Relaxed structures: MgHg4S5

Films of MgHg4S5 with (11-20) faces were cut to different thicknesses. Each has the bulk's composition, and bare surfaces. Indices refer to the conventional cell of the ordered crystal (R3m). On the cubic axes of the simpler crystal in which Mg and Hg aren't told apart, (11-20) is of the type {110}. The in-plane lattice was held at the bulk's, and all atoms relaxed.

The (11-20) surface of MgHg4S5 (R3m), 4.2 Å film, relaxed in PBE (VASP):
20
Lattice="17.2648 0 0 -1.0245 7.2121 0 0 0 15.1028" pbc="T T F"
S 11.36 0.212 6.306
S 4.175 1.677 6.303
S 14.476 3.001 6.315
S 7.254 4.539 6.301
S 0.016 6.037 6.464
Hg 13.64 0.747 7.21
Hg 6.451 2.301 7.186
Mg 16.546 3.876 7.214
Hg 9.531 5.182 7.17
Hg 2.325 6.685 7.222
Mg 17.058 0.27 7.889
Hg 10.043 1.576 7.932
Hg 2.837 3.079 7.881
Hg 13.127 4.353 7.893
Hg 5.939 5.907 7.917
S 0.529 2.431 8.639
S 7.766 0.933 8.802
S 10.848 3.818 8.796
S 3.663 5.283 8.8
S 13.964 6.607 8.788

The (11-20) surface of MgHg4S5 (R3m), 6.3 Å film, relaxed in PBE (VASP):
30
Lattice="17.2648 0 0 -1.0245 7.2121 0 0 0 17.2057" pbc="T T F"
S 11.195 0.314 6.325
S 4.029 1.78 6.339
S 14.381 3.263 6.332
S 7.164 4.657 6.337
S -0.125 6.01 6.531
Hg 13.53 0.981 6.823
Hg 6.409 2.341 6.871
Mg 16.667 3.693 6.918
Hg 9.552 5.162 6.908
Hg 2.227 6.695 6.896
S 7.72 0.963 8.603
Hg 10.338 1.259 8.603
S 0.519 2.344 8.603
Hg 3.177 2.767 8.603
S 10.909 3.828 8.603
Hg 13.578 4.233 8.603
S 3.637 5.318 8.603
Hg 6.256 5.585 8.603
S 13.826 6.818 8.603
Mg -0.986 7.078 8.603
Hg 6.409 2.341 10.334
Mg 16.667 3.693 10.288
Hg 9.552 5.162 10.298
Hg 2.227 6.695 10.309
Hg 13.53 0.981 10.383
S -0.125 6.01 10.675
S 11.195 0.314 10.881
S 4.029 1.78 10.866
S 14.381 3.263 10.874
S 7.164 4.657 10.869

The (11-20) surface of MgHg4S5 (R3m), 8.4 Å film, relaxed in PBE (VASP):
40
Lattice="17.2648 0 0 -1.0245 7.2121 0 0 0 19.3085" pbc="T T F"
S 11.346 0.245 6.247
S 14.38 3.132 6.243
S 4.075 1.739 6.305
S 7.193 4.586 6.252
S -0.115 6.038 6.54
Hg 13.666 0.863 7.073
Hg 6.404 2.33 7.078
Mg 16.538 3.778 7.096
Hg 9.511 5.21 7.051
Hg 2.222 6.702 7.073
Hg 10.19 1.479 8.091
Hg 6.084 5.84 8.112
Hg 13.247 4.305 8.158
Hg 3.01 2.944 8.254
Mg -0.974 7.141 8.532
S 7.734 1.011 8.744
S 0.472 2.409 8.697
S 10.788 3.872 8.744
S 3.616 5.373 8.731
S 13.871 6.729 8.783
S 14.383 3.123 10.526
S 11.3 0.266 10.565
S 4.128 1.766 10.577
S 7.221 4.617 10.565
S -0.04 6.015 10.611
Mg -0.462 3.535 10.776
Hg 2.497 6.55 11.055
Hg 13.759 0.699 11.151
Hg 6.596 2.234 11.197
Hg 9.678 5.085 11.218
Mg 17.051 0.172 12.213
Hg 2.734 3.096 12.236
Hg 13.154 4.469 12.235
Hg 5.891 5.936 12.23
Hg 10.023 1.604 12.258
S 0.397 2.432 12.768
S 3.563 5.345 13.003
S 7.706 0.979 13.057
S 10.834 3.851 13.062
S 13.868 6.738 13.065
